In2AlSbAs2 (Cm)

In2AlSbAs2 was modelled from In2AlPAs2 (Cm; itself made from InAs by substitution) by replacing P by Sb.

How was it computed?
VASP relaxed the cell in PBE, with PBE PAW potentials (Al, As, In_d, Sb), a 520 eV cutoff, Gaussian smearing of 0.1 eV. A copy was also relaxed with the machine-learned potential PET-OMAD-S.

Computing times, on virtual CPUs of a shared server
Method | k-points | One run
PBE (VASP) | 10×7×10 | 3 min on 4 CPUs
TPSS (VASP) | 10×7×10 | 2.4 min on 12 CPUs
PET-OMAD-S | n/a | under 1 s on 1 CPU
One run is the wall time to compute the 6-atom cell from scratch, at fixed geometry with those k-points, plus any analysis of its bands, orbitals and charges, which differs between methods.

Where are the atoms?
The crystal is monoclinic (Cm). Its primitive cell in extended XYZ format, in Å:
6
Lattice="0 4.358 0 -2.6529 0 5.5831 7.2753 -2.179 -0.0095" pbc="T T T"
Al -0.532 2.179 1.385
Sb 4.09 0 1.811
As -0.042 0 0.155
As 0.587 2.179 3.598
In 3.263 2.179 3.386
In -0.112 0 4.999

Al has 3 As at 2.48 to 2.55 and 1 Sb at 2.69 Å.

What does the calculation predict?
Formation energy (eV/atom): PBE gives −0.239, PET-OMAD-S gives −0.197
Volume per atom (Å³): PBE gives 29.48, PET-OMAD-S gives 28.22
Bulk modulus (GPa): PET-OMAD-S gives 53

It has no band gap in PBE.

What is known of its stability?
At 0 K, PET-OMAD-S finds no imaginary vibration in a supercell of 24 atoms.